Relaxed structures: Ge3Si5

In strained Ge3Si5, one Ge atom in 12 (site 2 of 2) was replaced by P, Sb or Bi. All runs used one cell of 32 atoms, in which the atoms and the lattice normal to the strained plane relaxed.

Ge3Si5 (Pmm2), under +1.5% of biaxial strain in the (001) plane, relaxed in PBEsol (GPAW):
{"group": "Pmm2", "cell": {"a": 3.969, "b": 7.935, "c": 5.458}, "sites": [["Ge", "1a", 0, 0, 0.5004], ["Ge", "2h", 0.5, 0.2522, 0], ["Si", "1b", 0, 0.5, 0.4997], ["Si", "1c", 0.5, 0, 0.7526], ["Si", "1d", 0.5, 0.5, 0.7415], ["Si", "2g", 0, 0.254, 0.2529]]}

P substituting for Ge (site 2 of 2) in Ge3Si5 (Pmm2), under +1.5% of biaxial strain in the (001) plane, 1 in 12, relaxed in PBEsol (GPAW):
32
Lattice="0 7.9355 5.3996 0 -7.9341 5.3975 7.9388 0.0007 5.3986" pbc="T T T"
Si 0.005 2.005 1.377
Si 1.985 -3.925 4.034
Si 1.985 -0.043 4.095
Ge 1.985 -5.918 5.413
P 1.985 -2.001 5.398
Ge 1.985 1.986 5.417
Ge 1.985 5.931 5.4
Si 0.043 -2.016 6.732
Si 3.927 -2.016 6.732
Si 3.964 -5.929 6.774
Si 0.006 2.032 6.778
Si 3.963 2.032 6.778
Si 3.982 5.917 6.76
Si 0.027 -3.97 8.082
Si 3.943 -3.97 8.082
Si 7.935 -3.942 8.114
Ge 0.023 0.005 8.084
Ge 3.947 0.005 8.084
Ge 7.935 -0.024 8.112
Si 3.974 3.993 8.115
Ge 3.973 7.911 8.113
Si 1.985 -3.981 9.404
Si 5.939 -3.959 9.384
Si 5.969 3.976 9.385
Si 1.985 0.011 9.468
Si 5.942 -0.003 9.453
Si 5.966 7.932 9.454
Ge 5.953 -5.928 10.797
Ge 5.97 -2.001 10.781
Ge 5.956 2.006 10.798
Ge 5.938 5.934 10.782
Si 7.926 5.918 12.158

Sb substituting for Ge (site 2 of 2) in Ge3Si5 (Pmm2), under +1.5% of biaxial strain in the (001) plane, 1 in 12, relaxed in PBEsol (GPAW):
32
Lattice="0 7.9366 5.4758 0 -7.933 5.4707 7.9388 0.0018 5.4733" pbc="T T T"
Si 1.985 0.136 4.029
Si 5.951 0.01 4.13
Ge 1.985 -5.967 5.488
Sb 1.985 -2.003 5.473
Ge 1.985 2.042 5.491
Ge 1.985 5.932 5.475
Si 3.978 -5.911 6.848
Si 4.105 -2.013 6.949
Si 3.979 2.019 6.851
Si 0.014 5.919 6.859
Si 3.955 5.919 6.859
Si 3.974 -3.991 8.23
Ge 3.975 0.03 8.233
Ge 7.911 0.008 8.187
Si 7.934 3.944 8.232
Si 3.995 3.964 8.191
Si 1.985 3.834 9.438
Si 1.985 -3.95 9.528
Si 5.956 -3.973 9.534
Si 5.952 3.961 9.537
Si 1.985 -0.012 9.596
Si 5.957 0.012 9.603
Ge 5.955 -5.928 10.945
Ge 5.917 -2.001 10.929
Ge 5.954 2.006 10.947
Ge 5.992 5.934 10.931
Si 7.93 -5.909 12.322
Si 7.929 2.021 12.324
Si 7.803 -2.011 12.423
Ge 3.998 0.009 13.661
Ge 7.933 0.032 13.706
Si 7.914 3.966 13.664

Bi substituting for Ge (site 2 of 2) in Ge3Si5 (Pmm2), under +1.5% of biaxial strain in the (001) plane, 1 in 12, relaxed in PBEsol (GPAW):
32
Lattice="0 7.9358 5.5011 0 -7.9338 5.4984 7.9388 0.001 5.4997" pbc="T T T"
Si 1.985 0.189 4.011
Si 5.948 0.013 4.155
Bi 1.985 -2.007 5.5
Ge 1.985 2.055 5.516
Ge 1.985 5.931 5.501
Si 3.981 -5.908 6.877
Si 3.983 2.015 6.878
Si 0.022 5.918 6.892
Si 3.948 5.918 6.892
Si 4.162 -2.014 7.023
Ge 7.905 0.014 8.219
Si 4 3.956 8.22
Si 3.983 -3.997 8.279
Ge 3.982 0.035 8.282
Si 7.926 3.938 8.28
Si 1.985 3.773 9.442
Si 5.96 -3.979 9.587
Si 1.985 -3.945 9.573
Si 1.985 -0.02 9.642
Si 5.949 3.956 9.588
Si 5.96 0.014 9.654
Ge 5.955 -5.93 10.999
Ge 5.904 -2.002 10.983
Ge 1.985 1.956 11.016
Ge 5.953 2.005 11
Ge 6.005 5.933 10.985
Si 7.927 -5.907 12.377
Si 7.926 2.016 12.378
Si 7.746 -2.013 12.522
Ge 4.003 0.015 13.718
Si 7.908 3.957 13.72
Ge 7.926 0.036 13.781
